Orthorhombic Nb2Cu3 from first principles

This crystal was modelled from Nb2Pt3 (Immm) by replacing Pt by Pd, then replacing Pd by Cu.

r2SCAN: meta-GGA DFT (our DFT code), gave the structure
HSEsol: hybrid DFT (our DFT code), relaxed for itself
PBEsol: plane-wave DFT (our DFT code), relaxed for itself
SevenNet-0: machine-learned potential, relaxed for itself

Computing times, on virtual CPUs of a shared AMD EPYC server
Method | k-points | One run
r2SCAN (our DFT code) | 12×12×12 | 92 s on 1 CPU
PBEsol (our DFT code) | 12×12×12 | 73 s on 1 CPU
r2SCAN+SOC (our DFT code) | 12×12×12 | 73 s on 4 CPUs
HSEsol (our DFT code) | 10×10×10 | 75 s on 8 CPUs
SevenNet-0 | n/a | under 1 s on 1 CPU
One run is the wall time to compute the 5-atom cell from scratch, at fixed geometry with those k-points, plus any analysis of its bands, orbitals and charges, which differs between methods.

HSEsol tends to make a metal's bands too wide and its moments too large, so a GGA is often nearer to measurement. HSEsol is HSE06's screened hybrid on PBEsol in place of PBE. The density of states is a broadened average over interpolated bands, and can be 20% or more from the value at the Fermi level itself.

Property | r2SCAN | HSEsol | PBEsol | SevenNet-0
Formation energy (eV/atom) | 0.100 | n/a | 0.090 | 0.122
Volume per atom (Å³) | 14.18 | 13.90 | 13.91 | 14.62
Bulk modulus (GPa) | n/a | n/a | 180 | 151
Density of states at E_F (states/eV per atom) | 0.69 | 0.50 | 0.71 | n/a
Shear modulus (GPa) | n/a | n/a | 39 | 26
Debye temperature from elasticity (K) | n/a | n/a | 291 | 239
Highest phonon at Γ (cm⁻¹) | 230 | n/a | 232 | 217

It has no band gap in r2SCAN, and the states at the Fermi level are mainly Nb d. It has none in HSEsol either. VdW-DF2 in the program VASP disagrees on the volume per atom, giving 15.68 Å³.

At 0 K, r2SCAN finds no imaginary vibration at the zone centre. In r2SCAN it is unstable against its elements.

The crystal is orthorhombic (Immm). Its primitive cell in JSON:
{"lattice_angstrom": [[0.0, -2.7014, 0.0], [3.8212, 0.0, 0.0], [-1.9106, 1.3507, 6.8704]], "species": ["Nb", "Nb", "Cu", "Cu", "Cu"], "fractional": [[0.602, 0.602, 0.2041], [0.398, 0.398, 0.7959], [0.0, 0.0, 0.0], [0.7943, 0.7943, 0.5887], [0.2057, 0.2057, 0.4113]]}